Computed properties of LuScCF2 (C2/m)

This crystal was modelled from Y2CF2 (P-3m1) by replacing Y by Bi, then replacing Bi by Sc, then replacing 50% of the Sc by Lu in an ordered pattern.

HSE06: hybrid DFT (our DFT code), gave the structure
r2SCAN: meta-GGA DFT (our DFT code), relaxed for itself
PET-MAD-S 1.6+D3(BJ): machine-learned potential, relaxed for itself

Computing times, on virtual CPUs of a shared AMD EPYC server
Method | k-points | One run
HSE06 (our DFT code) | 5×5×5 | 88 s on 2 CPUs
r2SCAN (our DFT code) | 8×8×8 | 2.4 min on 1 CPU
r2SCAN+SOC (our DFT code) | 8×8×8 | 3.1 min on 8 CPUs
RS-DDH (our DFT code) | 4×4×4 | 49 s on 2 CPUs
PET-MAD-S 1.6+D3(BJ) | n/a | under 1 s on 1 CPU
One run is the wall time to compute the 10-atom cell from scratch, at fixed geometry with those k-points, plus any analysis of its bands, orbitals and charges, which differs between methods. One run of RS-DDH (our DFT code) leaves out the run for its permittivity. Semilocal runs correct the energies, forces and stresses of HSE06 (our DFT code) for a coarse k-mesh, and a single run's time leaves them out.

The formation energy's elemental references include diamond-cubic C. The HSE06 k-mesh is coarse, which can put its gap about 0.05 eV off.

The crystal is monoclinic (C2/m). Its primitive cell in fractional coordinates:
a, b, c = 3.412, 5.911, 7.389 Å; α, β, γ = 113.02°, 76.65°, 90°
C 0 0 0
C 0.5 0.5 0
F 0.3122 0.041 0.3756
F 0.8243 0.4857 0.3515
F 0.6878 0.959 0.6244
F 0.1757 0.5143 0.6485
Lu 0.1042 0.2335 0.7917
Lu 0.8958 0.7665 0.2083
Sc 0.5906 0.7427 0.8189
Sc 0.4094 0.2573 0.1811

Band gap (eV): HSE06 gives 1.78, r2SCAN gives 1.20
Formation energy (eV/atom): HSE06 gives −2.588, r2SCAN gives −2.713, PET-MAD-S 1.6+D3(BJ) gives −2.735
Volume per atom (Å³): HSE06 gives 13.28, r2SCAN gives 12.94, PET-MAD-S 1.6+D3(BJ) gives 12.83
Bulk modulus (GPa): HSE06 gives 77, r2SCAN gives 112, PET-MAD-S 1.6+D3(BJ) gives 102

In HSE06 the gap is indirect. BEEF-vdW in the program VASP disagrees on the volume per atom, giving 14.22 Å³.

At 0 K, PBEsol in our DFT code finds no imaginary vibration at the zone centre. Its HSE06 energy of mixing from Sc2CF2 and Lu2CF2 in the P-3m1 structure is +14 meV/atom.